Crystal record: Cs2Rb2KNa3S4 (Fmm2)

This crystal was modelled from CsRbNa2S2 (P4mm) by replacing 25% of the Na by K in an ordered pattern.

Structure relaxed by r2SCAN in our DFT code. Also run on that structure: the hybrid HSE06 (VASP). Relaxed separately: PBEsol (our DFT code).

Computing times, on virtual CPUs of a shared AMD EPYC server
Method | k-points | One run
r2SCAN (our DFT code) | 4×4×4 | 81 s on 1 CPU
PBEsol (our DFT code) | 4×4×4 | 46 s on 1 CPU
TASK (VASP) | 4×4×4 | not given
HSE06 (VASP) | 2×2×2 | not given
One run is the wall time to compute the 12-atom cell from scratch, at fixed geometry with those k-points, plus any analysis of its bands, orbitals and charges, which differs between methods.

The formation energy's elemental references include the S8 molecule.

The crystal is orthorhombic (Fmm2). Its primitive cell in extended XYZ format, in Å:
12
Lattice="-4.8686 4.8596 0 -4.8686 -4.8596 0 4.8686 0 7.7845" pbc="T T T"
K 2.434 0 4.998
Na -2.434 0 5.038
Na 0 2.43 5.02
Na 0 -2.43 5.02
S -0.141 0 3.427
S -4.728 0 3.427
S -2.434 -2.315 6.622
S -2.434 2.315 6.622
Rb -2.434 -2.359 2.282
Rb -2.434 2.359 2.282
Cs -4.858 0 7.777
Cs -0.01 0 7.777

Property | Method and value
Band gap (eV) | r2SCAN gives 2.87, HSE06 gives 3.31, PBEsol gives 2.32
Formation energy (eV/atom) | r2SCAN gives −1.267, PBEsol gives −1.076
Volume per atom (Å³) | r2SCAN gives 30.70, PBEsol gives 29.77
Mean static permittivity | r2SCAN gives 8.9, PBEsol gives 9.9
Bulk modulus (GPa) | PBEsol gives 21

In r2SCAN the gap is indirect; the valence edge is mainly S p; the conduction edge is mainly Rb s, Cs s and S s. TASK in the program VASP disagrees on the band gap, giving 4.97 eV.

At 0 K, r2SCAN finds no imaginary vibration at the zone centre. Its r2SCAN energy of mixing from CsRbNa2S2 and CsRbK2S2 in the P4mm structure is +15 meV/atom.